Relaxed structures: CaYCu2Ga4

Films of CaYCu2Ga4 were cut with (010) or (110) faces. Each has the bulk's composition, and bare surfaces. Indices refer to the conventional cell of the ordered crystal (Amm2). The in-plane lattice was held at the bulk's, and all atoms relaxed.

CaYCu2Ga4 (Amm2), relaxed in r2SCAN+D3(BJ)-ATM:
{"group": "Amm2", "cell": {"a": 6.548, "b": 4.256, "c": 10.033}, "sites": [["Ca", "2a", 0, 0, 0.0039], ["Cu", "2a", 0, 0, 0.2922], ["Cu", "2b", 0.5, 0, 0.8784], ["Ga", "4c", 0.1957, 0, 0.718], ["Ga", "4c", 0.306, 0, 0.4528], ["Y", "2b", 0.5, 0, 0.1685]]}

The (010) surface of CaYCu2Ga4 (Amm2), 10.6 Å film, relaxed in r2SCAN:
40
Lattice="10.0897 0 0 0 6.5803 0 0 0 21.4833" pbc="T T F"
Ca 5.164 0 6.197
Ga 7.919 1.281 6.439
Ga 0.482 2.003 6.388
Ga 0.482 4.577 6.388
Ga 7.919 5.3 6.439
Y 3.159 3.29 6.492
Cu 6.305 3.29 6.547
Cu 2.041 0 6.576
Ga 5.499 1.987 8.532
Ga 5.499 4.593 8.532
Ca 10.019 0 8.578
Ga 2.852 1.281 8.594
Y 8.425 3.29 8.568
Ga 2.852 5.299 8.594
Cu 7.109 0 8.668
Cu 1.251 3.29 8.668
Cu 2.085 0 10.742
Ca 4.996 0 10.742
Ga 7.894 1.287 10.742
Ga 0.472 2.017 10.742
Y 3.379 3.29 10.742
Cu 6.284 3.29 10.742
Ga 0.472 4.563 10.742
Ga 7.894 5.294 10.742
Cu 7.109 0 12.815
Cu 1.251 3.29 12.815
Ca 10.019 0 12.906
Ga 2.852 1.281 12.889
Y 8.425 3.29 12.915
Ga 2.852 5.299 12.889
Ga 5.499 1.987 12.951
Ga 5.499 4.593 12.951
Cu 2.041 0 14.907
Cu 6.305 3.29 14.937
Ga 7.919 1.281 15.044
Y 3.159 3.29 14.992
Ga 7.919 5.3 15.044
Ga 0.482 2.003 15.096
Ga 0.482 4.577 15.096
Ca 5.164 0 15.286

The (010) surface of CaYCu2Ga4 (Amm2), 10.6 Å film, relaxed in PBEsol:
40
Lattice="9.9931 0 0 0 6.5333 0 0 0 21.4833" pbc="T T F"
Ca 5.093 0 6.224
Ga 0.491 1.981 6.411
Ga 0.491 4.552 6.411
Ga 7.84 1.28 6.462
Y 3.157 3.267 6.523
Ga 7.84 5.253 6.462
Cu 2.041 0 6.595
Cu 6.233 3.267 6.569
Ca 9.924 0 8.588
Ga 2.819 1.282 8.615
Ga 5.442 1.962 8.555
Y 8.34 3.267 8.58
Ga 5.442 4.572 8.555
Ga 2.819 5.251 8.615
Cu 7.045 0 8.674
Cu 1.231 3.267 8.674
Cu 2.068 0 10.742
Ca 4.948 0 10.742
Ga 7.816 1.287 10.742
Ga 0.463 1.993 10.742
Y 3.346 3.267 10.742
Cu 6.22 3.267 10.742
Ga 0.463 4.541 10.742
Ga 7.816 5.246 10.742
Cu 7.045 0 12.809
Cu 1.231 3.267 12.809
Ca 9.924 0 12.896
Ga 2.819 1.282 12.868
Ga 5.442 1.962 12.928
Y 8.34 3.267 12.903
Ga 5.442 4.572 12.928
Ga 2.819 5.251 12.868
Cu 2.041 0 14.889
Cu 6.233 3.267 14.914
Ga 7.84 1.28 15.021
Y 3.157 3.267 14.96
Ga 7.84 5.253 15.021
Ga 0.491 1.981 15.072
Ga 0.491 4.552 15.072
Ca 5.093 0 15.259

The (010) surface of CaYCu2Ga4 (Amm2), 10.6 Å film, relaxed in r2SCAN+D3(BJ)-ATM:
40
Lattice="10.033 0 0 0 6.5479 0 0 0 21.4833" pbc="T T F"
Ca 5.128 0 6.206
Ga 7.875 1.276 6.446
Ga 0.474 1.992 6.393
Ga 0.474 4.556 6.393
Ga 7.875 5.272 6.446
Y 3.145 3.274 6.492
Cu 2.034 0 6.583
Cu 6.263 3.274 6.553
Ga 5.464 1.975 8.54
Ga 5.464 4.573 8.54
Ca 9.968 0 8.584
Ga 2.842 1.277 8.6
Y 8.375 3.274 8.576
Ga 2.842 5.271 8.6
Cu 7.073 0 8.672
Cu 1.242 3.274 8.672
Cu 2.076 0 10.742
Ca 4.971 0 10.742
Ga 7.855 1.281 10.742
Ga 0.466 2.004 10.742
Y 3.358 3.274 10.742
Cu 6.248 3.274 10.742
Ga 0.466 4.544 10.742
Ga 7.855 5.267 10.742
Cu 7.073 0 12.811
Cu 1.242 3.274 12.812
Ca 9.968 0 12.9
Ga 2.842 1.277 12.883
Ga 5.464 1.975 12.943
Y 8.375 3.274 12.907
Ga 5.464 4.573 12.943
Ga 2.842 5.271 12.883
Cu 2.034 0 14.9
Cu 6.263 3.274 14.93
Ga 7.875 1.276 15.038
Y 3.145 3.274 14.991
Ga 7.875 5.272 15.038
Ga 0.474 1.992 15.09
Ga 0.474 4.556 15.09
Ca 5.128 0 15.277

The (110) surface of CaYCu2Ga4 (Amm2), 8.9 Å film, relaxed in r2SCAN:
40
Lattice="7.8446 0 0 0 10.0897 0 0 0 21.5159" pbc="T T F"
Ca 6.431 4.912 6.73
Ga 5.253 7.711 6.917
Ga 1.35 5.676 7.012
Y 2.517 8.41 7.126
Cu 2.966 1.17 7.558
Cu 6.882 2.174 7.577
Ga 3.78 5.64 7.847
Ga 7.649 7.717 7.872
Ga 4.503 2.96 8.02
Ga 0.616 0.412 8.05
Ca 5.481 0.035 8.724
Y 1.55 3.29 8.795
Cu 5.704 7.129 9.311
Cu 1.817 6.278 9.379
Ga 6.526 2.935 9.831
Ga 7.369 5.419 9.814
Ga 2.621 0.398 9.852
Ga 3.42 8.019 9.904
Cu 0.433 1.272 10.758
Cu 4.355 2.066 10.758
Ca 4.355 4.961 10.758
Y 0.433 8.461 10.758
Ga 5.29 8.019 11.612
Ga 6.089 0.398 11.664
Ga 2.185 2.935 11.684
Ga 1.341 5.419 11.701
Cu 6.893 6.278 12.137
Cu 3.006 7.129 12.205
Y 7.16 3.29 12.721
Ca 3.229 0.035 12.792
Ga 0.249 0.412 13.466
Ga 4.207 2.96 13.496
Ga 1.061 7.717 13.644
Ga 4.931 5.64 13.669
Cu 1.829 2.174 13.939
Cu 5.745 1.17 13.958
Y 6.194 8.41 14.39
Ga 7.36 5.676 14.504
Ga 3.457 7.711 14.599
Ca 2.279 4.912 14.786

The (110) surface of CaYCu2Ga4 (Amm2), 8.9 Å film, relaxed in PBEsol:
40
Lattice="7.7896 0 0 0 9.9931 0 0 0 21.5159" pbc="T T F"
Ca 6.388 4.874 6.766
Ga 5.243 7.667 6.874
Ga 1.361 5.599 6.995
Y 2.516 8.324 7.164
Cu 2.943 1.148 7.561
Cu 6.848 2.168 7.585
Ga 3.771 5.598 7.884
Ga 7.617 7.639 7.9
Ga 0.606 0.392 8.092
Ga 4.469 2.935 8.059
Ca 5.44 0.038 8.733
Y 1.539 3.253 8.806
Cu 5.632 7.062 9.276
Cu 1.784 6.214 9.364
Ga 6.49 2.895 9.849
Ga 7.3 5.368 9.82
Ga 2.614 0.403 9.87
Ga 3.377 7.94 9.926
Cu 0.43 1.258 10.758
Cu 4.325 2.052 10.758
Ca 4.325 4.917 10.758
Y 0.43 8.379 10.758
Ga 6.035 0.403 11.646
Ga 5.272 7.94 11.59
Ga 2.159 2.895 11.667
Ga 1.349 5.368 11.696
Cu 6.865 6.214 12.152
Cu 3.017 7.062 12.24
Y 7.111 3.253 12.71
Ca 3.21 0.038 12.783
Ga 0.254 0.392 13.424
Ga 4.18 2.935 13.457
Ga 4.878 5.598 13.632
Ga 1.032 7.639 13.616
Cu 1.801 2.168 13.931
Cu 5.706 1.148 13.955
Y 6.133 8.324 14.352
Ga 7.289 5.599 14.521
Ga 3.406 7.667 14.642
Ca 2.261 4.874 14.75

The (110) surface of CaYCu2Ga4 (Amm2), 8.9 Å film, relaxed in r2SCAN+D3(BJ)-ATM:
40
Lattice="7.8096 0 0 0 10.033 0 0 0 21.5159" pbc="T T F"
Ca 6.415 4.887 6.728
Ga 5.277 7.694 6.86
Ga 1.371 5.62 6.991
Y 2.542 8.345 7.136
Cu 2.97 1.16 7.56
Cu 6.86 2.155 7.585
Ga 3.782 5.61 7.857
Ga 7.638 7.669 7.874
Ga 0.625 0.391 8.045
Ga 4.491 2.954 8.042
Ca 5.465 0.035 8.741
Y 1.545 3.265 8.803
Cu 5.648 7.092 9.262
Cu 1.794 6.243 9.356
Ga 6.496 2.931 9.832
Ga 7.323 5.403 9.826
Ga 2.61 0.398 9.853
Ga 3.386 7.972 9.935
Cu 0.431 1.27 10.758
Cu 4.336 2.063 10.758
Ca 4.336 4.948 10.758
Y 0.431 8.411 10.758
Ga 5.285 7.972 11.58
Ga 6.061 0.398 11.663
Ga 2.175 2.931 11.684
Ga 1.349 5.403 11.69
Cu 6.877 6.243 12.16
Cu 3.024 7.092 12.254
Y 7.126 3.265 12.713
Ca 3.207 0.035 12.775
Ga 0.237 0.391 13.471
Ga 4.181 2.954 13.474
Ga 1.033 7.669 13.642
Ga 4.889 5.61 13.659
Cu 1.811 2.155 13.931
Cu 5.702 1.16 13.956
Y 6.129 8.345 14.379
Ga 7.3 5.62 14.524
Ga 3.395 7.694 14.656
Ca 2.257 4.887 14.788
